Crystal record: Ni2AuCu (P4mm)

The starting structure is a calculated one from the Alexandria database (agm003170495).

Method
The geometry is from PBEsol (our DFT code, 420 eV cutoff) under symmetry constraints. Single-point runs followed with the hybrid HSE06 (our DFT code). Values from the machine-learned potential MACE-MPA-0 follow a separate relaxation.

Computing times, on virtual CPUs of a shared Intel Xeon server
Method | k-points | One run
PBEsol (our DFT code) | 13×13×5 | 1.9 min on 1 CPU
r2SCAN (VASP) | 13×13×5 | not given
HSE06 (our DFT code) | 12×12×5 | 1.9 min on 8 CPUs
HSEsol (our DFT code) | 12×12×5 | 2.2 min on 8 CPUs
MACE-MPA-0 | n/a | under 1 s on 1 CPU
PBEsol+DMFT (w2dynamics) | 14×14×6 | not given
One run is the wall time to compute the 4-atom cell from scratch, at fixed geometry with those k-points, plus any analysis of its bands, orbitals and charges, which differs between methods. DMFT's k-points and times are for primitive cells, which can have fewer atoms, and one run covers its bands and all the iterations of its loop.

HSE06 tends to make a metal's bands too wide and its moments too large, so a GGA is often nearer to measurement. The density of states is a broadened average over interpolated bands, and can be 20% or more from the value at the Fermi level itself. Bulk Ni2AuCu was computed with parallel spins. At its relaxed geometry under PBEsol, one antiparallel start ends within 15 meV per magnetic atom, so the true order is left open. A review of the runs doubts the spin moment per atom, density of states and formation energy from HSE06 (our DFT code) and HSEsol (our DFT code), as the run may have ended in a false, metastable or unconverged electronic or spin state.

Structure
data_Ni2AuCu
_symmetry_space_group_name_H-M 'P4mm'
_symmetry_Int_Tables_number 99
_cell_length_a 2.71
_cell_length_b 2.71
_cell_length_c 6.719
_cell_angle_alpha 90
_cell_angle_beta 90
_cell_angle_gamma 90
loop_
_atom_site_label
_atom_site_fract_x
_atom_site_fract_y
_atom_site_fract_z
Ni1 0 0 0.9987
Ni2 0.5 0.5 0.2101
Cu1 0 0 0.4384
Au1 0.5 0.5 0.7202

Properties
Property | PBEsol | HSE06 | MACE-MPA-0
Formation energy (eV/atom) | 0.068 | n/a | 0.067
Spin moment per atom (μB) | 0.22 | 0.43 | n/a
Volume per atom (Å³) | 12.34 | n/a | 13.11
Bulk modulus (GPa) | 192 | n/a | 159
Density of states at E_F (states/eV per atom) | 1.17 | 0.36 | n/a
Shear modulus (GPa) | 54 | n/a | 54

It has no band gap in PBEsol, and the states at the Fermi level are mainly Ni d. It has none in HSE06 or HSEsol either. The force field EAM disagrees on the shear modulus, giving 37 GPa. Dynamical mean-field theory (PBEsol+DMFT in w2dynamics; U = 8.5 eV and J = 0.93 eV on Ni d) describes the paramagnet at 600 K. Such results depend on U and J. The paramagnet is a Fermi liquid. It has a mass enhancement of 2.3 and no large unscreened d moment.

Stability
At 0 K, PBEsol finds no imaginary vibration at the zone centre. In PBEsol it is unstable against its elements.